Relaxed structures: TaNb5N6

In TaNb5N6, every N atom was replaced by C, P or As. Each began in the structure of TaNb5N6, and the atoms and the lattice relaxed within its symmetry.

TaNb5N6 (Amm2), relaxed in PBEsol (VASP):
{"group": "Amm2", "cell": {"a": 5.718, "b": 2.932, "c": 15.238}, "sites": [["N", "4c", 0.2487, 0, 0.1106], ["N", "4c", 0.2497, 0, 0.445], ["N", "4c", 0.2504, 0, 0.7778], ["Nb", "2a", 0, 0, 0.2226], ["Nb", "2a", 0, 0, 0.8888], ["Nb", "2b", 0.5, 0, 0.2222], ["Nb", "2b", 0.5, 0, 0.5555], ["Nb", "2b", 0.5, 0, 0.889], ["Ta", "2a", 0, 0, 0.5552]]}

TaNb5C6 (Amm2), relaxed in PBEsol (VASP):
{"group": "Amm2", "cell": {"a": 5.717, "b": 3.028, "c": 15.717}, "sites": [["C", "4c", 0.2488, 0, 0.1107], ["C", "4c", 0.2494, 0, 0.4448], ["C", "4c", 0.2509, 0, 0.7777], ["Nb", "2a", 0, 0, 0.2227], ["Nb", "2a", 0, 0, 0.8887], ["Nb", "2b", 0.5, 0, 0.222], ["Nb", "2b", 0.5, 0, 0.5558], ["Nb", "2b", 0.5, 0, 0.889], ["Ta", "2a", 0, 0, 0.5554]]}

TaNb5P6 (Amm2), relaxed in r2SCAN (VASP):
{"group": "Amm2", "cell": {"a": 6.643, "b": 3.329, "c": 17.318}, "sites": [["Nb", "2a", 0, 0, 0.2223], ["Nb", "2a", 0, 0, 0.889], ["Nb", "2b", 0.5, 0, 0.2221], ["Nb", "2b", 0.5, 0, 0.5556], ["Nb", "2b", 0.5, 0, 0.8889], ["P", "4c", 0.2493, 0, 0.111], ["P", "4c", 0.2501, 0, 0.4446], ["P", "4c", 0.2502, 0, 0.7778], ["Ta", "2a", 0, 0, 0.5553]]}

TaNb5P6 (Amm2), relaxed in PBEsol (VASP):
{"group": "Amm2", "cell": {"a": 6.639, "b": 3.289, "c": 17.104}, "sites": [["Nb", "2a", 0, 0, 0.2223], ["Nb", "2a", 0, 0, 0.889], ["Nb", "2b", 0.5, 0, 0.2222], ["Nb", "2b", 0.5, 0, 0.5556], ["Nb", "2b", 0.5, 0, 0.8888], ["P", "4c", 0.2499, 0, 0.1112], ["P", "4c", 0.2501, 0, 0.7778], ["P", "4c", 0.2503, 0, 0.4444], ["Ta", "2a", 0, 0, 0.5553]]}

TaNb5As6 (Amm2), relaxed in PBEsol (VASP):
{"group": "Amm2", "cell": {"a": 6.924, "b": 3.379, "c": 17.574}, "sites": [["As", "4c", 0.2499, 0, 0.1112], ["As", "4c", 0.25, 0, 0.7778], ["As", "4c", 0.2504, 0, 0.4444], ["Nb", "2a", 0, 0, 0.2223], ["Nb", "2a", 0, 0, 0.8891], ["Nb", "2b", 0.5, 0, 0.2222], ["Nb", "2b", 0.5, 0, 0.5556], ["Nb", "2b", 0.5, 0, 0.8888], ["Ta", "2a", 0, 0, 0.5552]]}

TaNb5C6 (Amm2), held on the lattice of TaNb5N6, relaxed in r2SCAN (VASP):
{"group": "Amm2", "cell": {"a": 5.758, "b": 2.951, "c": 15.33}, "sites": [["C", "4c", 0.2488, 0, 0.8892], ["C", "4c", 0.2494, 0, 0.5552], ["C", "4c", 0.2508, 0, 0.2223], ["Nb", "2a", 0, 0, 0.1112], ["Nb", "2a", 0, 0, 0.7775], ["Nb", "2b", 0.5, 0, 0.111], ["Nb", "2b", 0.5, 0, 0.4443], ["Nb", "2b", 0.5, 0, 0.7779], ["Ta", "2a", 0, 0, 0.4445]]}

TaNb5C6 (Amm2), held on the lattice of TaNb5N6, relaxed in PBEsol (VASP):
{"group": "Amm2", "cell": {"a": 5.718, "b": 2.932, "c": 15.238}, "sites": [["C", "4c", 0.2494, 0, 0.1109], ["C", "4c", 0.2496, 0, 0.4446], ["C", "4c", 0.2506, 0, 0.7777], ["Nb", "2a", 0, 0, 0.2225], ["Nb", "2a", 0, 0, 0.8887], ["Nb", "2b", 0.5, 0, 0.2221], ["Nb", "2b", 0.5, 0, 0.5557], ["Nb", "2b", 0.5, 0, 0.889], ["Ta", "2a", 0, 0, 0.5555]]}
